Relaxed structures: Co5Cu3

Biaxial strain was applied to Co5Cu3 in the (010) plane. Positive strain is tensile. Indices refer to the conventional cell of the ordered crystal (Fmm2). On the hexagonal axes of the simpler crystal in which Co and Cu aren't told apart, (010) is of the type {0001}. The atoms and the rest of the lattice relaxed, so that the only stress is the imposed one.

Co5Cu3 (Fmm2), -0.5% biaxial strain in the (010) plane, spin-polarized, relaxed in PBEsol (VASP):
{"group": "Fmm2", "cell": {"a": 4.903, "b": 8.163, "c": 8.536}, "sites": [["Co", "4a", 0, 0, 0.2939], ["Co", "8b", 0.25, 0.25, 0.207], ["Co", "8c", 0, 0.2464, 0.4564], ["Cu", "4a", 0, 0, 0.7927], ["Cu", "8d", 0.2489, 0, 0.0433]]}

Co5Cu3 (Fmm2), -1% biaxial strain in the (010) plane, spin-polarized, relaxed in PBEsol (VASP):
{"group": "Fmm2", "cell": {"a": 4.878, "b": 8.188, "c": 8.493}, "sites": [["Co", "4a", 0, 0, 0.294], ["Co", "8b", 0.25, 0.25, 0.2069], ["Co", "8c", 0, 0.2463, 0.4564], ["Cu", "4a", 0, 0, 0.7927], ["Cu", "8d", 0.2489, 0, 0.0434]]}

Co5Cu3 (Fmm2), -1.5% biaxial strain in the (010) plane, spin-polarized, relaxed in PBEsol (VASP):
{"group": "Fmm2", "cell": {"a": 4.854, "b": 8.214, "c": 8.45}, "sites": [["Co", "4a", 0, 0, 0.294], ["Co", "8b", 0.25, 0.25, 0.2068], ["Co", "8c", 0, 0.2461, 0.4564], ["Cu", "4a", 0, 0, 0.7928], ["Cu", "8d", 0.2489, 0, 0.0434]]}

Co5Cu3 (Fmm2), -1.5% biaxial strain in the (010) plane, other dimensions held, spin-polarized, relaxed in PBEsol (VASP):
{"group": "Fmm2", "cell": {"a": 4.854, "b": 8.137, "c": 8.45}, "sites": [["Co", "4a", 0, 0, 0.2939], ["Co", "8b", 0.25, 0.25, 0.2069], ["Co", "8c", 0, 0.2464, 0.4565], ["Cu", "4a", 0, 0, 0.7927], ["Cu", "8d", 0.2489, 0, 0.0433]]}
